Relaxed structures: Ta2WMoSi8

Films of Ta2WMoSi8 with (010) faces were cut to different thicknesses. Each has the bulk's composition, and bare surfaces. Indices refer to the conventional cell of the ordered crystal (Cmm2). The in-plane lattice was held at the bulk's, and all atoms relaxed.

The (010) surface of Ta2WMoSi8 (Cmm2), 4.0 Å film, relaxed in r2SCAN (VASP):
12
Lattice="9.1587 0 0 0 4.594 0 0 0 15.6625" pbc="T T F"
Si 4.634 0 6.611
Si 9.05 0 6.599
Si 2.234 2.297 6.615
Si 6.979 2.297 6.595
Ta 2.244 0 7.831
W 6.889 0 7.831
Ta 4.624 2.297 7.831
Mo 9.139 2.297 7.831
Si 2.234 2.297 9.048
Si 4.634 0 9.052
Si 9.05 0 9.064
Si 6.979 2.297 9.068

The (010) surface of Ta2WMoSi8 (Cmm2), 4.0 Å film, relaxed in PBEsol (VASP):
12
Lattice="9.1269 0 0 0 4.5768 0 0 0 15.6625" pbc="T T F"
Si 4.618 0 6.604
Si 9.035 0 6.595
Si 2.223 2.288 6.608
Si 6.942 2.288 6.591
Ta 2.243 0 7.831
W 6.866 0 7.831
Ta 4.601 2.288 7.831
Mo 9.107 2.288 7.831
Si 4.618 0 9.059
Si 9.035 0 9.068
Si 2.223 2.288 9.055
Si 6.942 2.288 9.072

The (010) surface of Ta2WMoSi8 (Cmm2), 8.0 Å film, relaxed in r2SCAN (VASP):
24
Lattice="9.1587 0 0 0 4.594 0 0 0 19.6471" pbc="T T F"
Si 6.991 2.297 6.631
Si 4.67 0 6.686
Si 9.047 0 6.674
Si 2.194 2.297 6.676
Ta 2.271 0 7.771
Ta 4.601 2.297 7.787
W 6.884 0 7.927
Mo 9.141 2.297 7.934
Si 4.591 0 9.202
Si 9.146 0 9.191
Si 2.273 2.297 9.194
Si 6.883 2.297 9.18
Si 4.591 2.297 10.445
Si 2.273 0 10.453
Si 6.883 0 10.467
Si 9.146 2.297 10.457
Mo 9.141 0 11.713
W 6.884 2.297 11.72
Ta 4.601 0 11.86
Ta 2.271 2.297 11.876
Si 2.194 0 12.971
Si 6.991 0 13.016
Si 4.67 2.297 12.961
Si 9.047 2.297 12.973

The (010) surface of Ta2WMoSi8 (Cmm2), 8.0 Å film, relaxed in PBEsol (VASP):
24
Lattice="9.1269 0 0 0 4.5768 0 0 0 19.6471" pbc="T T F"
Si 6.966 2.288 6.617
Si 4.652 0 6.66
Si 9.019 0 6.655
Si 2.184 2.288 6.652
Ta 2.264 0 7.77
Ta 4.585 2.288 7.783
W 6.858 0 7.924
Mo 9.11 2.288 7.931
Si 4.572 0 9.195
Si 9.117 0 9.187
Si 2.266 2.288 9.188
Si 6.858 2.288 9.178
Si 2.266 0 10.46
Si 6.858 0 10.469
Si 4.572 2.288 10.452
Si 9.117 2.288 10.46
Mo 9.11 0 11.716
W 6.858 2.288 11.723
Ta 4.585 0 11.864
Ta 2.264 2.288 11.878
Si 2.184 0 12.995
Si 6.966 0 13.03
Si 4.652 2.288 12.987
Si 9.019 2.288 12.993

The (010) surface of Ta2WMoSi8 (Cmm2), 12.0 Å film, relaxed in r2SCAN (VASP):
36
Lattice="9.1587 0 0 0 4.594 0 0 0 23.6316" pbc="T T F"
Si 7.008 2.297 6.648
Si 4.69 0 6.677
Si 9.026 0 6.68
Si 2.177 2.297 6.668
Ta 2.261 0 7.741
Ta 4.614 2.297 7.761
W 6.889 0 7.96
Mo 9.133 2.297 7.959
Si 0.005 0 9.202
Si 4.576 0 9.177
Si 2.286 2.297 9.169
Si 6.869 2.297 9.197
Si 2.26 0 10.469
Si 6.896 0 10.511
Si 4.604 2.297 10.469
Si 9.136 2.297 10.511
Mo 0.004 0 11.816
Ta 4.566 0 11.816
Ta 2.303 2.297 11.816
W 6.864 2.297 11.816
Si 6.896 0 13.121
Si 9.136 2.297 13.12
Si 2.26 0 13.162
Si 4.604 2.297 13.162
Si 0.005 0 14.43
Si 6.869 2.297 14.435
Si 4.576 0 14.455
Si 2.286 2.297 14.462
W 6.889 0 15.672
Mo 9.133 2.297 15.673
Ta 2.261 0 15.89
Ta 4.614 2.297 15.871
Si 4.69 0 16.955
Si 9.026 0 16.951
Si 2.177 2.297 16.964
Si 7.008 2.297 16.984

The (010) surface of Ta2WMoSi8 (Cmm2), 12.0 Å film, relaxed in PBEsol (VASP):
36
Lattice="9.1269 0 0 0 4.5768 0 0 0 23.6316" pbc="T T F"
Si 4.675 0 6.647
Si 2.165 2.288 6.641
Si 6.986 2.288 6.633
Si 8.996 0 6.661
Ta 2.253 0 7.734
Ta 4.597 2.288 7.75
W 6.864 0 7.952
Mo 9.103 2.288 7.953
Si 0.007 0 9.196
Si 4.558 0 9.166
Si 2.278 2.288 9.159
Si 6.844 2.288 9.192
Si 2.252 0 10.468
Si 6.871 0 10.507
Si 4.587 2.288 10.466
Si 9.107 2.288 10.507
Mo 0.007 0 11.816
Ta 4.549 0 11.816
Ta 2.296 2.288 11.816
W 6.838 2.288 11.816
Si 6.871 0 13.124
Si 9.107 2.288 13.125
Si 2.252 0 13.164
Si 4.587 2.288 13.165
Si 0.007 0 14.435
Si 6.844 2.288 14.44
Si 4.558 0 14.466
Si 2.278 2.288 14.472
W 6.864 0 15.679
Mo 9.103 2.288 15.678
Ta 2.253 0 15.898
Ta 4.597 2.288 15.881
Si 4.675 0 16.985
Si 8.996 0 16.97
Si 2.165 2.288 16.99
Si 6.986 2.288 16.999
